Relaxed structures: SnSi3

In SnSi3, every Sn atom was replaced by C, Ge or Pb. Each began in the structure of SnSi3, and the atoms and the lattice relaxed within its symmetry.

GeSi3 (P-3m1), relaxed in PBEsol (GPAW):
{"group": "P-3m1", "cell": {"a": 3.871, "c": 12.791}, "sites": [["Ge", "2d", "1/3", "2/3", 0.2192], ["Si", "2d", "1/3", "2/3", 0.03], ["Si", "2d", "1/3", "2/3", 0.5305], ["Si", "2d", "1/3", "2/3", 0.7154]]}

PbSi3 (P-3m1), relaxed in PBEsol (GPAW):
{"group": "P-3m1", "cell": {"a": 4.057, "c": 13.582}, "sites": [["Pb", "2d", "1/3", "2/3", 0.221], ["Si", "2d", "1/3", "2/3", 0.0247], ["Si", "2d", "1/3", "2/3", 0.526], ["Si", "2d", "1/3", "2/3", 0.699]]}

PbSi3 (P-3m1), relaxed in PBE (CP2K):
{"group": "P-3m1", "cell": {"a": 4.1, "c": 13.7}, "sites": [["Pb", "2d", "1/3", "2/3", 0.2227], ["Si", "2d", "1/3", "2/3", 0.025], ["Si", "2d", "1/3", "2/3", 0.5263], ["Si", "2d", "1/3", "2/3", 0.6989]]}

PbSi3 (P-3m1), held on the lattice of SnSi3, relaxed in PBEsol (GPAW):
{"group": "P-3m1", "cell": {"a": 4.015, "c": 13.336}, "sites": [["Pb", "2d", "1/3", "2/3", 0.2202], ["Si", "2d", "1/3", "2/3", 0.0238], ["Si", "2d", "1/3", "2/3", 0.5253], ["Si", "2d", "1/3", "2/3", 0.6994]]}

PbSi3 (P-3m1), held on the lattice of SnSi3, relaxed in PBE (CP2K):
{"group": "P-3m1", "cell": {"a": 4.06, "c": 13.479}, "sites": [["Pb", "2d", "1/3", "2/3", 0.2219], ["Si", "2d", "1/3", "2/3", 0.0243], ["Si", "2d", "1/3", "2/3", 0.5259], ["Si", "2d", "1/3", "2/3", 0.6994]]}
